Relaxed structures: LaNiGa3

A uniaxial stress strained LaNiGa3 along [001]. Positive strain is tensile. Indices refer to the conventional cell of the ordered crystal (I4mm). The atoms and the rest of the lattice relaxed, so that the only stress is the imposed one.

LaNiGa3 (I4mm), relaxed in r2SCAN (VASP):
{"group": "I4mm", "cell": {"a": 4.275, "c": 10.228}, "sites": [["Ga", "2a", 0, 0, 0.4086], ["Ga", "4b", 0, 0.5, 0.2465], ["La", "2a", 0, 0, 0.9991], ["Ni", "2a", 0, 0, 0.6396]]}

LaNiGa3 (I4mm), relaxed in PBEsol (VASP):
{"group": "I4mm", "cell": {"a": 4.244, "c": 10.137}, "sites": [["Ga", "2a", 0, 0, 0.4088], ["Ga", "4b", 0, 0.5, 0.2465], ["La", "2a", 0, 0, 0.9991], ["Ni", "2a", 0, 0, 0.6393]]}

LaNiGa3 (I4mm), -0.75% uniaxial strain along [001], relaxed in r2SCAN (VASP):
{"group": "I4mm", "cell": {"a": 4.286, "c": 10.151}, "sites": [["Ga", "2a", 0, 0, 0.4085], ["Ga", "4b", 0, 0.5, 0.2463], ["La", "2a", 0, 0, 0.9988], ["Ni", "2a", 0, 0, 0.6403]]}

LaNiGa3 (I4mm), -0.75% uniaxial strain along [001], relaxed in PBEsol (VASP):
{"group": "I4mm", "cell": {"a": 4.256, "c": 10.062}, "sites": [["Ga", "2a", 0, 0, 0.4086], ["Ga", "4b", 0, 0.5, 0.2463], ["La", "2a", 0, 0, 0.9989], ["Ni", "2a", 0, 0, 0.6401]]}

LaNiGa3 (I4mm), +0.75% uniaxial strain along [001], relaxed in r2SCAN (VASP):
{"group": "I4mm", "cell": {"a": 4.264, "c": 10.304}, "sites": [["Ga", "2a", 0, 0, 0.4086], ["Ga", "4b", 0, 0.5, 0.2467], ["La", "2a", 0, 0, 0.9994], ["Ni", "2a", 0, 0, 0.6389]]}

LaNiGa3 (I4mm), +0.75% uniaxial strain along [001], relaxed in PBEsol (VASP):
{"group": "I4mm", "cell": {"a": 4.233, "c": 10.214}, "sites": [["Ga", "2a", 0, 0, 0.4089], ["Ga", "4b", 0, 0.5, 0.2467], ["La", "2a", 0, 0, 0.9994], ["Ni", "2a", 0, 0, 0.6386]]}

LaNiGa3 (I4mm), +1.5% uniaxial strain along [001], relaxed in r2SCAN (VASP):
{"group": "I4mm", "cell": {"a": 4.253, "c": 10.381}, "sites": [["Ga", "2a", 0, 0, 0.4087], ["Ga", "4b", 0, 0.5, 0.2468], ["La", "2a", 0, 0, 0.9997], ["Ni", "2a", 0, 0, 0.6381]]}

LaNiGa3 (I4mm), +1.5% uniaxial strain along [001], relaxed in PBEsol (VASP):
{"group": "I4mm", "cell": {"a": 4.222, "c": 10.29}, "sites": [["Ga", "2a", 0, 0, 0.409], ["Ga", "4b", 0, 0.5, 0.2469], ["La", "2a", 0, 0, 0.9997], ["Ni", "2a", 0, 0, 0.6378]]}

LaNiGa3 (I4mm), +1.5% uniaxial strain along [001], other dimensions held, relaxed in r2SCAN (VASP):
{"group": "I4mm", "cell": {"a": 4.275, "c": 10.381}, "sites": [["Ga", "2a", 0, 0, 0.409], ["Ga", "4b", 0, 0.5, 0.2465], ["La", "2a", 0, 0, 0.9994], ["Ni", "2a", 0, 0, 0.6388]]}

LaNiGa3 (I4mm), +1.5% uniaxial strain along [001], other dimensions held, relaxed in PBEsol (VASP):
{"group": "I4mm", "cell": {"a": 4.244, "c": 10.29}, "sites": [["Ga", "2a", 0, 0, 0.4093], ["Ga", "4b", 0, 0.5, 0.2466], ["La", "2a", 0, 0, 0.9993], ["Ni", "2a", 0, 0, 0.6385]]}
